Relaxed structures: Ru2CuAl3

Superlattices of Ru2CuAl3 and Pt2CuAl3 were built with (001) interfaces. Each has n planes of Ru and then n of Pt, and n was varied. Each stands free: its atoms and lattice relaxed, so the two kinds of layer share one in-plane lattice. The two pure crystals are given unstrained, in the same structure.

Ru2CuAl3 (Cmmm), relaxed in PBEsol (VASP):
{"group": "Cmmm", "cell": {"a": 4.122, "b": 12.492, "c": 3.042}, "sites": [["Al", "2c", 0, 0.5, 0.5], ["Al", "4j", 0, 0.1732, 0.5], ["Cu", "2a", 0, 0, 0], ["Ru", "4i", 0, 0.3409, 0]]}

RuPtCuAl3 (Cmmm), 1 + 1 superlattice, unstable to distortion according to a learned potential, relaxed in PBEsol (VASP):
{"group": "Cmmm", "cell": {"a": 4.258, "b": 12.844, "c": 5.893}, "sites": [["Al", "4l", 0, 0.5, 0.2573], ["Al", "8n", 0, 0.168, 0.2584], ["Cu", "2a", 0, 0, 0], ["Cu", "2d", 0, 0, 0.5], ["Pt", "4i", 0, 0.3385, 0], ["Ru", "4j", 0, 0.3359, 0.5]]}

RuPtCuAl3 (Cmmm), 2 + 2 superlattice, relaxed in r2SCAN (VASP):
{"group": "Cmmm", "cell": {"a": 4.143, "b": 12.467, "c": 12.572}, "sites": [["Al", "2b", 0, 0.5, 0], ["Al", "2c", 0, 0.5, 0.5], ["Al", "4i", 0, 0.1714, 0], ["Al", "4j", 0, 0.1687, 0.5], ["Al", "4l", 0, 0.5, 0.2467], ["Al", "8n", 0, 0.1674, 0.2394], ["Cu", "4k", 0, 0, 0.1229], ["Cu", "4k", 0, 0, 0.383], ["Pt", "8n", 0, 0.3361, 0.3645], ["Ru", "8n", 0, 0.3397, 0.1214]]}

RuPtCuAl3 (Cmmm), 2 + 2 superlattice, relaxed in PBEsol (VASP):
{"group": "Cmmm", "cell": {"a": 4.137, "b": 12.447, "c": 12.557}, "sites": [["Al", "2b", 0, 0.5, 0], ["Al", "2c", 0, 0.5, 0.5], ["Al", "4i", 0, 0.1712, 0], ["Al", "4j", 0, 0.1687, 0.5], ["Al", "4l", 0, 0.5, 0.2467], ["Al", "8n", 0, 0.1673, 0.2393], ["Cu", "4k", 0, 0, 0.123], ["Cu", "4k", 0, 0, 0.3831], ["Pt", "8n", 0, 0.3358, 0.3647], ["Ru", "8n", 0, 0.3396, 0.1214]]}

Pt2CuAl3 (Cmmm), relaxed in PBEsol (VASP):
{"group": "Cmmm", "cell": {"a": 4.145, "b": 12.455, "c": 3.223}, "sites": [["Al", "2c", 0, 0.5, 0.5], ["Al", "4j", 0, 0.1636, 0.5], ["Cu", "2a", 0, 0, 0], ["Pt", "4i", 0, 0.3343, 0]]}
